Magnetic moments of CoNiO3 (R-3)

The starting structure is Materials Project mp-1178424.

Method
VASP relaxed the atoms and the lattice in PBE+U, with PBE PAW potentials (O, Co, Ni_pv), a 520 eV cutoff, Gaussian smearing of 0.05 eV, U = 3.32 eV on Co d, U = 6.2 eV on Ni d and 6×6×6 k-points along the computed cell's own vectors. r2SCAN was run once at that geometry, with no U, from the same starting spins. The spins are collinear and spin–orbit coupling is left out, so no moment has an orbital part. An atom's moment is the part within a sphere round it, so the atoms' moments needn't add up to the cell's. In a test, such moments on V to Ni lay typically 0.2 to 0.4 μB from measured ordered moments. In a test, a search of spin orders like the one below ended with antiparallel spins for three in four known antiferromagnets, and with parallel ones for seven in eight ferromagnets.

Computing times, on virtual CPUs of a shared server
Method | k-points | Work | Runs | Total CPU time
PBE+U (VASP) | 6×6×6 | 1 cell of 10 atoms, relaxed | 9 | 3.3 h
r2SCAN (VASP) | 6×6×6 | 1 cell of 10 atoms, fixed geometry | 1 | 20 min
A total includes any relaxation, mostly from another method's geometry, and further runs for band edges, spin states, other properties or references, whose cells and meshes can differ.

The PBE+U formation energy is against the pure elements, each relaxed by the same method but with no U on Co or Ni. It includes the fitted corrections of Wang et al. (2021) that the Materials Project uses: −0.687 eV for each O, −1.638 eV for each Co and −2.541 eV for each Ni. In a test on known compounds, such values lay typically 0.05 eV per atom from measured enthalpies, and over 0.18 in one case of ten. It doesn't show whether the crystal is stable against other compounds.

Structure
The crystal is trigonal, R-3 (No. 148, hexagonal axes), with a = 4.913 Å, c = 13.563 Å. These and the sites are of the conventional cell, and the computed one has 10 atoms.

Element | Site | Position | Spin moment in PBE+U (μB) | Spin moment in r2SCAN (μB)
O | 18f | 0.3509, 0.0355, 0.0897 | −0.01 | 0.10
Co | 6c | 0, 0, 0.1582 | 1.28 | 1.03
Ni | 6c | 0, 0, 0.3565 | 1.73 | 1.58

Results
Net spin moment of the 10-atom cell: PBE+U gives 6.00 μB, r2SCAN gives 5.93 μB
Formation energy: PBE+U gives −1.169 eV/atom
Volume: PBE+U gives 9.45 Å³ per atom

In PBE+U the state given has parallel spins, and a gap at the computed k-points. Its spins started with sizes of 4 μB on Co and 3 μB on Ni. The crystal was first relaxed from a start with parallel spins, and two other patterns of signs were then tried at that geometry. The first state is the one given. The nearest other had antiparallel spins that cancel, and lay 13 meV per atom of Co or Ni above it. An order that wasn't tried may lie lower. The relaxation kept the symmetry of the atoms and their starting spins. Any distortions of under 0.02 Å were then averaged out.